Au2ZnAl2 (Pmmn)

The starting structure is a calculated one from the Alexandria database (agm005939601).

Method
Our DFT code relaxed the cell in r2SCAN, with our DFT code's soft PAW datasets, plane waves to 500 eV, Gaussian smearing of 0.1 eV. A copy was also relaxed with PBEsol (our DFT code) and the machine-learned potential PET-MAD-S 1.6.

Computing times, on virtual CPUs of a shared AMD EPYC server
Method | k-points | One run
r2SCAN (our DFT code) | 8×8×4 | 2 min on 1 CPU
r2SCAN (GPAW) | 8×8×4 | not given
PBEsol (our DFT code) | 8×8×4 | 69 s on 1 CPU
r2SCAN-L (VASP) | 8×8×4 | not given
r2SCAN+rVV10+SOC (our DFT code) | 8×8×4 | 2.4 min on 4 CPUs
HSE06 (our DFT code) | 8×8×4 | 4 min on 8 CPUs
PET-MAD-S 1.6 | n/a | under 1 s on 1 CPU
One run is the wall time to compute the 10-atom cell from scratch, at fixed geometry with those k-points, plus any analysis of its bands, orbitals and charges, which differs between methods.

The density of states is a broadened average over interpolated bands, and can be 20% or more from the value at the Fermi level itself.

Properties
Property | Method and value
Formation energy (eV/atom) | r2SCAN gives −0.370, PBEsol gives −0.361, PET-MAD-S 1.6 gives −0.339
Volume per atom (Å³) | r2SCAN gives 17.20, PBEsol gives 17.03, PET-MAD-S 1.6 gives 17.24
Bulk modulus (GPa) | PBEsol gives 120, PET-MAD-S 1.6 gives 106
Density of states at E_F (states/eV per atom) | r2SCAN gives 0.22, PBEsol gives 0.23
Shear modulus (GPa) | PBEsol gives 35, PET-MAD-S 1.6 gives 34
Debye temperature from elasticity (K) | PBEsol gives 243, PET-MAD-S 1.6 gives 239
Highest phonon at Γ (cm⁻¹) | PBEsol gives 299, PET-MAD-S 1.6 gives 291

It has no band gap in r2SCAN. It has none in HSE06 either.

Stability
At 0 K, PBEsol finds no imaginary vibration at the zone centre.

Structure
The crystal is orthorhombic (Pmmn). Its primitive cell in fractional coordinates:
a, b, c = 4.336, 4.346, 9.129 Å; α, β, γ = 90°, 90°, 90°
Al 0 0.5 0.1815
Al 0.5 0 0.8185
Al 0 0.5 0.5014
Al 0.5 0 0.4986
Zn 0 0.5 0.8135
Zn 0.5 0 0.1865
Au 0 0 0.0146
Au 0.5 0.5 0.9854
Au 0 0 0.6544
Au 0.5 0.5 0.3456